Relaxed structures: InAl5

In InAl5, a fraction x of the In atoms was replaced by Mg. Every composition used one cell of 12 atoms with 2 of these sites, and the atoms and the lattice relaxed.

InAl5 (P2/m), relaxed in PBE (Quantum ESPRESSO):
{"group": "P2/m", "cell": {"a": 5.164, "b": 2.966, "c": 7.202, "beta": 92.54}, "sites": [["Al", "1a", 0, 0, 0], ["Al", "2m", 0.3312, 0, 0.6464], ["Al", "2n", 0.1499, 0.5, 0.3331], ["In", "1e", 0.5, 0.5, 0]]}

MgAl5 (P2/m), relaxed in PBE (Quantum ESPRESSO):
{"group": "P2/m", "cell": {"a": 5.065, "b": 2.932, "c": 7.04, "beta": 90.06}, "sites": [["Al", "1a", 0, 0, 0], ["Al", "2m", 0.3297, 0, 0.3415], ["Al", "2n", 0.1654, 0.5, 0.6627], ["Mg", "1e", 0.5, 0.5, 0]]}
